Orthorhombic BaBi2 from first principles

This crystal was derived from CaBi2 (Cmcm) by replacing Ca by Ba.

How was it computed?
r2SCAN: meta-GGA DFT (VASP), gave the structure
PBEsol: plane-wave DFT (VASP), relaxed for itself
PET-OMat-S: machine-learned potential, relaxed for itself

Computing times, on virtual CPUs of a shared Intel Xeon server
Method | k-points | One run
r2SCAN (VASP) | 9×9×9 | not given
r2SCAN (GPAW) | 9×9×9 | 9.1 min on 8 CPUs
PBEsol (VASP) | 9×9×9 | not given
LAK (VASP) | 9×9×9 | not given
PET-OMat-S | n/a | under 1 s on 1 CPU
One run is the wall time to compute the 6-atom cell from scratch, at fixed geometry with those k-points, plus any analysis of its bands, orbitals and charges, which differs between methods.

A machine-learned potential finds that this structure, once disturbed, distorts and gains at least 34 meV per atom. The density of states is a broadened average over interpolated bands, and can be 20% or more from the value at the Fermi level itself.

Where are the atoms?
The crystal is orthorhombic (Cmcm). Its primitive cell in JSON:
{"lattice_angstrom": [[2.5481, -9.6137, 0.0], [2.5481, 9.6137, 0.0], [0.0, 0.0, 4.6232]], "species": ["Ba", "Ba", "Bi", "Bi", "Bi", "Bi"], "fractional": [[0.8936, 0.1064, 0.25], [0.1064, 0.8936, 0.75], [0.5532, 0.4468, 0.25], [0.4468, 0.5532, 0.75], [0.2563, 0.7437, 0.25], [0.7437, 0.2563, 0.75]]}

What does the calculation predict?
Property | Method and value
Formation energy (eV/atom) | r2SCAN gives −0.763, PBEsol gives −0.680, PET-OMat-S gives −0.589
Volume per atom (Å³) | r2SCAN gives 37.75, PBEsol gives 35.23, PET-OMat-S gives 38.49
Density of states at E_F (states/eV per atom) | r2SCAN gives 0.30, PBEsol gives 0.40
Highest phonon at Γ (cm⁻¹) | PET-OMat-S gives 105

It has no band gap in r2SCAN, and the states at the Fermi level are mainly Bi p. Local-orbital BLYP in the program SIESTA disagrees on the volume per atom, giving 41.65 Å³.

What is known of its stability?
At 0 K, local-orbital BLYP in the program SIESTA finds it unstable, with imaginary vibration at the zone centre (down to 71i cm⁻¹).